Relaxed structures: ZnTe

In ZnTe, a fraction x of the Zn atoms was replaced by Hg. Every composition used one cell of 8 atoms with 4 of these sites, and the atoms and the lattice relaxed.

Zn3HgTe4 (P-43m), relaxed in PBEsol (VASP):
{"group": "P-43m", "cell": {"a": 6.179}, "sites": [["Hg", "1b", 0.5, 0.5, 0.5], ["Te", "4e", 0.2396, 0.2396, 0.7604], ["Zn", "3d", 0, 0, 0.5]]}

Zn3HgTe4 (P-43m), relaxed in PBE (ABINIT):
{"group": "P-43m", "cell": {"a": 6.298}, "sites": [["Hg", "1b", 0.5, 0.5, 0.5], ["Te", "4e", 0.2396, 0.2396, 0.7604], ["Zn", "3d", 0, 0, 0.5]]}

ZnHgTe2 (P-4m2), relaxed in PBEsol (VASP):
{"group": "P-4m2", "cell": {"a": 4.436, "c": 6.321}, "sites": [["Hg", "1d", 0, 0, 0.5], ["Te", "2g", 0, 0.5, 0.2287], ["Zn", "1b", 0.5, 0.5, 0]]}

ZnHg3Te4 (P-43m), relaxed in PBE (ABINIT):
{"group": "P-43m", "cell": {"a": 6.533}, "sites": [["Hg", "3c", 0, 0.5, 0.5], ["Te", "4e", 0.2389, 0.2389, 0.2389], ["Zn", "1a", 0, 0, 0]]}
